NaInCl4 (P3m1)

NaInCl4 was modelled from AgInBr4 (P3m1; itself made from CdBr2 by substitution) by replacing Ag by Na, then replacing Br by Cl.

The geometry is from PBE+D3(BJ) (VASP, 450 eV cutoff) under symmetry constraints. Single-point runs followed with G0W0@PBE (ABINIT). Values from LDA+SOC (our DFT code) follow a separate relaxation.

Computing times, on virtual CPUs of a shared Intel Xeon (Granite Rapids) server
Method | k-points | One run
PBE+D3(BJ) (VASP) | 7×7×2 | not given
LDA+SOC (our DFT code) | 7×7×2 | 58 s on 1 CPU
r2SCAN+D4 (VASP) | 7×7×2 | not given
HSEsol (our DFT code) | 4×4×1 | 27 s on 1 CPU
G0W0@PBE (ABINIT) | 3×3×1 | not given
One run is the wall time to compute the 6-atom cell from scratch, at fixed geometry with those k-points, plus any analysis of its bands, orbitals and charges, which differs between methods.

The cell's proportions changed by 37% as it relaxed. A machine-learned potential finds that this structure, once disturbed, distorts and gains at least 181 meV per atom. The G0W0@PBE gap is rough, as its k-mesh is coarse.

data_NaInCl4
_symmetry_space_group_name_H-M 'P3m1'
_symmetry_Int_Tables_number 156
_cell_length_a 4.425
_cell_length_b 4.425
_cell_length_c 8.609
_cell_angle_alpha 90
_cell_angle_beta 90
_cell_angle_gamma 120
loop_
_atom_site_label
_atom_site_fract_x
_atom_site_fract_y
_atom_site_fract_z
Cl1 0.3333 0.6667 0.7418
Cl2 0.3333 0.6667 0.2684
Cl3 0.6667 0.3333 0.052
Cl4 0 0 0.4876
Na1 0 0 0.8565
In1 0.6667 0.3333 0.3437

Property | PBE+D3(BJ) | G0W0@PBE | LDA+SOC
Band gap (eV) | 0.44 | 1.10 | 0.55
Formation energy (eV/atom) | −1.152 | n/a | −1.222
Volume per atom (Å³) | 24.33 | n/a | 22.53
Harmonic-mean electron mass (m_e) | 0.290 | n/a | 0.270

In PBE+D3(BJ) the gap is indirect; the valence edge is mainly Cl p; the conduction edge is mainly In s and Cl p. r2SCAN+D4 in the program VASP disagrees on the harmonic-mean electron mass, giving 0.404 m_e.

At 0 K, PBE+D3(BJ) finds it unstable against strain.